Relaxed structures: YSeF

Films of YSeF with (11-20) faces were cut to different thicknesses. Each has the bulk's composition, and bare surfaces. Indices refer to the conventional cell of the ordered crystal (P63/mmc). The in-plane lattice was held at the bulk's, and all atoms relaxed.

YSeF (P63/mmc), relaxed in HSE06:
{"group": "P6_3/mmc", "cell": {"a": 3.972, "c": 8.004}, "sites": [["F", "2d", "1/3", "2/3", 0.75], ["Se", "2a", 0, 0, 0], ["Y", "2c", "1/3", "2/3", 0.25]]}

YSeF (P63/mmc), relaxed in r2SCAN+SOC:
{"group": "P6_3/mmc", "cell": {"a": 3.978, "c": 8.01}, "sites": [["F", "2d", "1/3", "2/3", 0.75], ["Se", "2a", 0, 0, 0], ["Y", "2c", "1/3", "2/3", 0.25]]}

The (11-20) surface of YSeF (P63/mmc), 3.9 Å film, relaxed in HSE06:
12
Lattice="8.006 0 0 0 6.8786 0 0 0 14.9721" pbc="T T F"
F 2.001 0.017 6.157
Se 0 3.439 6.246
Se 4.003 3.439 6.246
F 6.004 6.862 6.157
Y 2.001 1.728 7.499
Y 6.004 1.712 7.473
Y 2.001 5.167 7.473
Y 6.004 5.151 7.499
Se 0 0 8.726
Se 4.003 0 8.726
F 6.004 3.423 8.815
F 2.001 3.456 8.815

The (11-20) surface of YSeF (P63/mmc), 3.9 Å film, relaxed in PBEsol:
12
Lattice="7.9193 0 0 0 6.8307 0 0 0 14.9721" pbc="T T F"
F 1.98 0.107 6.151
F 5.939 6.723 6.151
Se 0 3.415 6.254
Se 3.96 3.415 6.254
Y 5.939 1.659 7.399
Y 1.98 5.171 7.399
Y 1.98 1.756 7.573
Y 5.939 5.075 7.573
Se 0 0 8.718
Se 3.96 0 8.718
F 5.939 3.308 8.821
F 1.98 3.523 8.821

The (11-20) surface of YSeF (P63/mmc), 3.9 Å film, relaxed in r2SCAN:
12
Lattice="8.0099 0 0 0 6.8903 0 0 0 14.9721" pbc="T T F"
F 2.002 0.058 6.149
F 6.007 6.832 6.149
Se 0 3.445 6.252
Se 4.005 3.445 6.252
Y 6.007 1.697 7.439
Y 2.002 5.194 7.439
Y 2.002 1.749 7.533
Y 6.007 5.142 7.533
Se 0 0 8.72
Se 4.005 0 8.72
F 6.007 3.387 8.823
F 2.002 3.503 8.823

The (11-20) surface of YSeF (P63/mmc), 3.9 Å film, relaxed in r2SCAN+SOC:
12
Lattice="8.0086 0 0 0 6.8907 0 0 0 14.9721" pbc="T T F"
F 2.002 0.014 6.149
F 6.006 6.876 6.149
Se 0 3.445 6.251
Se 4.004 3.445 6.251
Y 2.002 1.729 7.498
Y 6.006 1.716 7.474
Y 2.002 5.175 7.474
Y 6.006 5.161 7.498
Se 0 0 8.721
Se 4.004 0 8.721
F 6.006 3.431 8.823
F 2.002 3.46 8.823

The (11-20) surface of YSeF (P63/mmc), 5.9 Å film, relaxed in HSE06:
18
Lattice="8.006 0 0 0 6.8786 0 0 0 16.9441" pbc="T T F"
F 2.001 0.28 5.486
F 6.004 6.599 5.486
Se 0 3.439 6.444
Se 4.003 3.439 6.444
Y 6.004 1.436 6.492
Y 2.001 5.442 6.492
Se 0 0 8.472
Se 4.003 0 8.472
Y 2.001 2.3 8.472
F 6.004 2.365 8.472
F 2.001 4.513 8.472
Y 6.004 4.579 8.472
Y 6.004 1.436 10.452
Se 0 3.439 10.5
Se 4.003 3.439 10.5
Y 2.001 5.442 10.452
F 2.001 0.28 11.459
F 6.004 6.599 11.459

The (11-20) surface of YSeF (P63/mmc), 5.9 Å film, relaxed in PBEsol:
18
Lattice="7.9193 0 0 0 6.8307 0 0 0 16.9441" pbc="T T F"
F 1.98 0.377 5.624
F 5.939 6.453 5.624
Y 5.939 1.409 6.522
Se 0 3.415 6.46
Se 3.96 3.415 6.46
Y 1.98 5.422 6.522
Se 0 0 8.472
Se 3.96 0 8.472
Y 1.98 2.258 8.472
F 5.939 2.353 8.472
F 1.98 4.477 8.472
Y 5.939 4.573 8.472
Y 5.939 1.409 10.422
Y 1.98 5.422 10.422
Se 0 3.415 10.484
Se 3.96 3.415 10.484
F 1.98 0.377 11.32
F 5.939 6.453 11.32

The (11-20) surface of YSeF (P63/mmc), 5.9 Å film, relaxed in r2SCAN:
18
Lattice="8.0099 0 0 0 6.8903 0 0 0 16.9441" pbc="T T F"
F 2.002 0.362 5.609
F 6.007 6.528 5.609
Se 0 3.445 6.436
Se 4.005 3.445 6.436
Y 6.007 1.432 6.507
Y 2.002 5.459 6.507
Se 0 0 8.472
Se 4.005 0 8.472
Y 2.002 2.278 8.472
F 6.007 2.382 8.472
F 2.002 4.508 8.472
Y 6.007 4.612 8.472
Y 6.007 1.432 10.437
Y 2.002 5.459 10.437
Se 0 3.445 10.508
Se 4.005 3.445 10.508
F 2.002 0.362 11.335
F 6.007 6.528 11.335

The (11-20) surface of YSeF (P63/mmc), 5.9 Å film, relaxed in r2SCAN+SOC:
18
Lattice="8.0086 0 0 0 6.8907 0 0 0 16.9441" pbc="T T F"
F 2.002 0.361 5.608
F 6.006 6.529 5.608
Se 0 3.445 6.436
Se 4.004 3.445 6.436
Y 6.006 1.432 6.507
Y 2.002 5.459 6.507
Se 0 0 8.472
Se 4.004 0 8.472
Y 2.002 2.279 8.472
F 6.006 2.382 8.472
F 2.002 4.509 8.472
Y 6.006 4.612 8.472
Y 6.006 1.432 10.437
Y 2.002 5.459 10.437
Se 0 3.445 10.509
Se 4.004 3.445 10.509
F 2.002 0.361 11.336
F 6.006 6.529 11.336

The (11-20) surface of YSeF (P63/mmc), 7.9 Å film, relaxed in HSE06:
24
Lattice="8.006 0 0 0 6.8786 0 0 0 18.9162" pbc="T T F"
F 2.001 0.677 6.174
F 6.004 6.202 6.174
Se 0 3.439 6.354
Se 4.003 3.439 6.354
Y 6.004 1.353 6.8
Y 2.001 5.526 6.8
Y 2.001 2.108 8.078
Y 6.004 4.771 8.078
Se 0 0 8.412
Se 4.003 0 8.412
F 6.004 2.438 8.654
F 2.001 4.441 8.654
F 2.001 1.001 10.262
F 6.004 5.877 10.262
Se 0 3.439 10.504
Se 4.003 3.439 10.504
Y 6.004 1.332 10.838
Y 2.001 5.547 10.838
Y 2.001 2.087 12.116
Y 6.004 4.792 12.116
Se 0 0 12.563
Se 4.003 0 12.563
F 6.004 2.763 12.742
F 2.001 4.116 12.742

The (11-20) surface of YSeF (P63/mmc), 7.9 Å film, relaxed in PBEsol:
24
Lattice="7.9193 0 0 0 6.8307 0 0 0 18.9162" pbc="T T F"
F 1.98 0.701 6.208
F 5.939 6.13 6.208
Se 0 3.415 6.388
Se 3.96 3.415 6.388
Y 5.939 1.331 6.815
Y 1.98 5.5 6.815
Y 1.98 2.11 8.117
Y 5.939 4.72 8.117
Se 0 0 8.446
Se 3.96 0 8.446
F 5.939 2.402 8.666
F 1.98 4.428 8.666
F 1.98 1.013 10.25
F 5.939 5.818 10.25
Se 0 3.415 10.471
Se 3.96 3.415 10.471
Y 5.939 1.305 10.799
Y 1.98 5.526 10.799
Y 1.98 2.085 12.101
Y 5.939 4.746 12.101
Se 0 0 12.528
Se 3.96 0 12.528
F 5.939 2.715 12.708
F 1.98 4.116 12.708

The (11-20) surface of YSeF (P63/mmc), 7.9 Å film, relaxed in r2SCAN:
24
Lattice="8.0099 0 0 0 6.8903 0 0 0 18.9162" pbc="T T F"
F 2.002 0.696 6.185
F 6.007 6.194 6.185
Se 0 3.445 6.363
Se 4.005 3.445 6.363
Y 6.007 1.347 6.793
Y 2.002 5.543 6.793
Y 2.002 2.122 8.097
Y 6.007 4.768 8.097
Se 0 0 8.418
Se 4.005 0 8.418
F 6.007 2.431 8.654
F 2.002 4.46 8.654
F 2.002 1.015 10.262
F 6.007 5.876 10.262
Se 0 3.445 10.498
Se 4.005 3.445 10.498
Y 6.007 1.323 10.819
Y 2.002 5.567 10.819
Y 2.002 2.098 12.123
Y 6.007 4.792 12.123
Se 0 0 12.554
Se 4.005 0 12.554
F 6.007 2.749 12.731
F 2.002 4.141 12.731

The (11-20) surface of YSeF (P63/mmc), 7.9 Å film, relaxed in r2SCAN+SOC:
24
Lattice="8.0086 0 0 0 6.8907 0 0 0 18.9162" pbc="T T F"
F 2.002 0.696 6.185
F 6.006 6.195 6.185
Se 0 3.445 6.362
Se 4.004 3.445 6.362
Y 6.006 1.347 6.793
Y 2.002 5.543 6.793
Y 2.002 2.122 8.096
Y 6.006 4.769 8.096
Se 0 0 8.418
Se 4.004 0 8.418
F 6.006 2.431 8.654
F 2.002 4.46 8.654
F 2.002 1.015 10.262
F 6.006 5.876 10.262
Se 0 3.445 10.498
Se 4.004 3.445 10.498
Y 6.006 1.323 10.82
Y 2.002 5.567 10.82
Y 2.002 2.098 12.123
Y 6.006 4.793 12.123
Se 0 0 12.555
Se 4.004 0 12.555
F 6.006 2.749 12.731
F 2.002 4.141 12.731

The (11-20) surface of YSeF (P63/mmc), 9.9 Å film, relaxed in HSE06:
30
Lattice="8.006 0 0 0 6.8786 0 0 0 20.8882" pbc="T T F"
F 2.001 0.157 5.297
F 6.004 6.722 5.297
Y 6.004 1.42 6.493
Se 0 3.439 6.486
Se 4.003 3.439 6.486
Y 2.001 5.459 6.493
Se 0 0 8.287
Se 4.003 0 8.287
Y 2.001 2.322 8.439
Y 6.004 4.557 8.439
F 6.004 2.305 8.567
F 2.001 4.573 8.567
F 2.001 1.099 10.444
Y 6.004 1.137 10.444
Se 0 3.439 10.444
Se 4.003 3.439 10.444
Y 2.001 5.742 10.444
F 6.004 5.779 10.444
F 6.004 2.305 12.322
F 2.001 4.573 12.322
Y 2.001 2.322 12.45
Y 6.004 4.557 12.45
Se 0 0 12.601
Se 4.003 0 12.601
Y 6.004 1.42 14.396
Se 0 3.439 14.402
Se 4.003 3.439 14.402
Y 2.001 5.459 14.396
F 2.001 0.157 15.591
F 6.004 6.722 15.591

The (11-20) surface of YSeF (P63/mmc), 9.9 Å film, relaxed in PBEsol:
30
Lattice="7.9193 0 0 0 6.8307 0 0 0 20.8882" pbc="T T F"
F 1.98 0.257 5.432
F 5.939 6.574 5.432
Y 5.939 1.394 6.536
Se 0 3.415 6.507
Se 3.96 3.415 6.507
Y 1.98 5.436 6.536
Se 0 0 8.321
Se 3.96 0 8.321
Y 1.98 2.293 8.443
Y 5.939 4.538 8.443
F 5.939 2.293 8.576
F 1.98 4.538 8.576
F 1.98 1.097 10.444
Y 5.939 1.129 10.444
Se 0 3.415 10.444
Se 3.96 3.415 10.444
Y 1.98 5.702 10.444
F 5.939 5.733 10.444
F 5.939 2.293 12.312
F 1.98 4.538 12.312
Y 1.98 2.293 12.445
Y 5.939 4.538 12.445
Se 0 0 12.568
Se 3.96 0 12.568
Y 5.939 1.394 14.352
Se 0 3.415 14.382
Se 3.96 3.415 14.382
Y 1.98 5.436 14.352
F 1.98 0.257 15.456
F 5.939 6.574 15.456

The (11-20) surface of YSeF (P63/mmc), 9.9 Å film, relaxed in r2SCAN:
30
Lattice="8.0099 0 0 0 6.8903 0 0 0 20.8882" pbc="T T F"
F 2.002 0.26 5.424
F 6.007 6.631 5.424
Y 6.007 1.414 6.509
Se 0 3.445 6.466
Se 4.005 3.445 6.466
Y 2.002 5.476 6.509
Se 0 0 8.306
Se 4.005 0 8.306
Y 2.002 2.313 8.426
Y 6.007 4.577 8.426
F 6.007 2.316 8.56
F 2.002 4.574 8.56
F 2.002 1.106 10.444
Y 6.007 1.139 10.444
Se 0 3.445 10.444
Se 4.005 3.445 10.444
Y 2.002 5.752 10.444
F 6.007 5.784 10.444
F 6.007 2.316 12.328
F 2.002 4.574 12.328
Y 2.002 2.313 12.462
Y 6.007 4.577 12.462
Se 0 0 12.582
Se 4.005 0 12.582
Y 6.007 1.414 14.379
Se 0 3.445 14.422
Se 4.005 3.445 14.422
Y 2.002 5.476 14.379
F 2.002 0.26 15.465
F 6.007 6.631 15.465

The (11-20) surface of YSeF (P63/mmc), 9.9 Å film, relaxed in r2SCAN+SOC:
30
Lattice="8.0086 0 0 0 6.8907 0 0 0 20.8882" pbc="T T F"
F 2.002 0.259 5.423
F 6.006 6.631 5.423
Y 6.006 1.414 6.509
Se 0 3.445 6.466
Se 4.004 3.445 6.466
Y 2.002 5.477 6.509
Se 0 0 8.306
Se 4.004 0 8.306
Y 2.002 2.314 8.426
Y 6.006 4.577 8.426
F 6.006 2.316 8.56
F 2.002 4.575 8.56
F 2.002 1.107 10.444
Y 6.006 1.139 10.444
Se 0 3.445 10.444
Se 4.004 3.445 10.444
Y 2.002 5.752 10.444
F 6.006 5.784 10.444
F 6.006 2.316 12.328
F 2.002 4.575 12.328
Y 2.002 2.314 12.462
Y 6.006 4.577 12.462
Se 0 0 12.582
Se 4.004 0 12.582
Y 6.006 1.414 14.379
Se 0 3.445 14.422
Se 4.004 3.445 14.422
Y 2.002 5.477 14.379
F 2.002 0.259 15.465
F 6.006 6.631 15.465
